Relaxed structures: ZrTi3Mo4Si8

One point defect at a time was put into ZrTi3Mo4Si8: Zr-on-Ti antisite (site 1 of 2); Ti-on-Mo antisite (next to 6 Si); C interstitial. The perfect cell has 32 atoms. Its lattice was held, and the atoms relaxed.

A neutral Zr-on-Ti antisite (site 1 of 2) in ZrTi3Mo4Si8 (C2), 32-atom cell, relaxed in PBEsol (doubtful: the result may have an error that comes from the set-up or the analysis):
32
Lattice="-5.9167 0 0.0003 -2.9584 5.122 0.0001 -0.0048 0 -15.7951" pbc="T T T"
Ti -4.442 2.725 -15.678
Si -2.823 1.784 -13.81
Si -6.072 1.952 -13.785
Si -4.599 4.51 -13.765
Si -7.283 4.413 -13.714
Mo -5.916 0.164 -11.975
Mo -7.4 2.736 -11.789
Zr -4.429 2.706 -11.824
Mo -2.968 0.164 -11.711
Si -6.018 1.769 -9.862
Si -7.493 4.455 -9.923
Si -4.349 4.536 -9.874
Si -2.842 1.863 -9.841
Ti -4.445 2.737 -7.984
Ti -2.961 0.144 -7.897
Mo -5.919 0.157 -7.897
Ti -7.393 2.737 -7.811
Si -3.079 1.863 -5.954
Si -5.82 1.769 -5.932
Si -7.489 4.536 -5.921
Si -4.345 4.455 -5.872
Mo -2.954 0.164 -4.084
Zr -7.409 2.706 -3.97
Mo -4.438 2.736 -4.006
Mo -5.922 0.164 -3.82
Si -4.555 4.413 -2.08
Si -3.098 1.784 -1.985
Si -5.767 1.952 -2.01
Si -7.239 4.51 -2.029
Ti -7.396 2.725 -0.116
Zr -5.917 0.145 0
Mo -2.958 0.159 0

A neutral Ti-on-Mo antisite (next to 6 Si) in ZrTi3Mo4Si8 (C2), 32-atom cell, relaxed in PBEsol:
32
Lattice="-5.9167 0 0.0003 -2.9584 5.122 0.0001 -0.0048 0 -15.7951" pbc="T T T"
Ti -4.444 2.734 -15.722
Si -2.868 1.766 -13.861
Si -6.04 1.868 -13.862
Si -7.3 4.496 -13.806
Si -4.537 4.53 -13.813
Mo -5.916 0.155 -11.953
Ti -7.399 2.741 -11.846
Zr -4.441 2.7 -11.846
Mo -2.966 0.155 -11.739
Si -7.499 4.496 -9.886
Si -4.345 4.53 -9.879
Si -6.014 1.766 -9.831
Si -2.842 1.868 -9.83
Ti -4.438 2.734 -7.97
Ti -2.953 0.148 -7.874
Mo -5.925 0.156 -7.861
Ti -7.392 2.737 -7.804
Si -5.813 1.796 -5.917
Si -3.078 1.869 -5.921
Si -7.465 4.529 -5.904
Si -4.375 4.426 -5.847
Mo -2.953 0.163 -4.039
Mo -5.925 0.163 -3.858
Zr -7.397 2.715 -3.948
Mo -4.439 2.73 -3.949
Si -3.065 1.796 -1.98
Si -5.8 1.869 -1.976
Si -4.503 4.426 -2.05
Si -7.329 4.529 -1.993
Ti -7.402 2.737 -0.093
Ti -5.925 0.148 -0.023
Mo -2.953 0.156 -0.036

A neutral C interstitial in ZrTi3Mo4Si8 (C2), 32-atom cell, relaxed in PBEsol:
33
Lattice="-5.9167 0 0.0003 -2.9584 5.122 0.0001 -0.0048 0 -15.7951" pbc="T T T"
Mo -2.966 0.147 -15.734
Ti -4.43 2.729 -15.695
Si -6.01 1.807 -13.775
Si -2.888 1.811 -13.783
Si -4.444 4.544 -13.773
Si -7.396 4.452 -13.713
Mo -5.925 0.172 -11.794
Mo -2.984 0.175 -11.757
Mo -7.408 2.739 -11.83
Zr -4.446 2.734 -11.777
Si -7.413 4.409 -9.872
Si -2.852 1.838 -9.789
Si -6.066 1.886 -9.817
Si -4.501 4.565 -9.812
Mo -5.926 0.191 -7.905
Ti -4.49 2.79 -7.925
Ti -2.994 0.153 -7.704
Ti -7.398 2.734 -7.686
C -5.988 3.62 -6.234
Si -5.682 1.695 -5.888
Si -3.125 1.966 -5.903
Si -7.664 4.529 -5.91
Si -4.217 4.468 -5.854
Mo -2.951 0.09 -4.22
Zr -7.345 2.696 -4.011
Mo -5.905 0.14 -3.795
Mo -4.366 2.692 -3.826
Si -2.984 1.709 -1.963
Si -7.243 4.496 -1.98
Si -4.559 4.468 -2.014
Si -5.825 1.878 -1.94
Ti -5.907 0.14 -0.035
Ti -7.392 2.726 -0.027
